Relaxed structures: ZnHfO3

Shear strain was applied to ZnHfO3 between [11-20] and [0001]. The strain is the decrease of the right angle between them, in hundredths of a radian. Only the atoms relaxed in the strained cells.

ZnHfO3 (R3c), +1.5% shear strain between [11-20] and [0001], relaxed in PBEsol (VASP):
10
Lattice="2.5963 -4.7371 -1.5196 -0.0357 -4.7568 3.0391 -2.6677 -4.7766 -1.5196" pbc="T T T"
O 0.686 -8.162 -1.607
O -0.908 -5.794 -1.374
O 1.561 -5.766 -0.076
Zn -0.075 -11.177 -0.01
Hf -0.057 -7.148 -0.002
Zn -0.021 -4.041 0.01
Hf -0.003 -0.012 0.001
O -1.827 -8.159 0.17
O -0.79 -5.772 1.428
O 0.951 -8.146 1.459

ZnHfO3 (R3c), +3% shear strain between [11-20] and [0001], relaxed in PBEsol (VASP):
10
Lattice="2.5606 -4.7174 -1.5196 -0.0714 -4.7568 3.0391 -2.7033 -4.7963 -1.5196" pbc="T T T"
O 0.626 -8.169 -1.604
Hf 2.554 -4.73 -1.517
O -0.95 -5.809 -1.386
O 1.509 -5.755 -0.083
Zn -0.15 -11.176 -0.02
Hf -0.113 -7.148 -0.003
Zn -0.042 -4.04 0.019
O -1.886 -8.165 0.18
O -0.833 -5.769 1.428
O 0.884 -8.135 1.466

ZnHfO3 (R3c), +4.5% shear strain between [11-20] and [0001], relaxed in PBEsol (VASP):
10
Lattice="2.5249 -4.6976 -1.5196 -0.107 -4.7568 3.0391 -2.739 -4.8161 -1.5196" pbc="T T T"
O 0.566 -8.176 -1.601
Hf 2.515 -4.711 -1.516
O -0.993 -5.825 -1.398
O 1.458 -5.742 -0.09
Zn -0.226 -11.175 -0.029
Hf -0.17 -7.148 -0.005
Zn -0.063 -4.039 0.028
O -1.945 -8.171 0.19
O -0.877 -5.766 1.428
O 0.817 -8.122 1.474
